Relaxed structures: La2CuO4

In La2CuO4, every Cu atom was replaced by Mn, Co or Ni. Each began in the structure of La2CuO4, and the atoms and the lattice relaxed within its symmetry.

La2CoO4 (Cmce), spin-polarized, relaxed in PBEsol (VASP):
{"group": "Cmce", "cell": {"a": 5.299, "b": 12.666, "c": 5.383}, "sites": [["Co", "4a", 0, 0, 0], ["La", "8f", 0, 0.1372, 0.5083], ["O", "8e", 0.25, 0.011, 0.25], ["O", "8f", 0, 0.1783, 0.9675]]}

La2MnO4 (Cmce), held on the lattice of La2CuO4, spin-polarized, relaxed in PBEsol (VASP):
{"group": "Cmce", "cell": {"a": 5.261, "b": 12.996, "c": 5.466}, "sites": [["La", "8f", 0, 0.1412, 0.4976], ["Mn", "4a", 0, 0, 0], ["O", "8e", 0.25, 0.0016, 0.75], ["O", "8f", 0, 0.1804, 0.008]]}
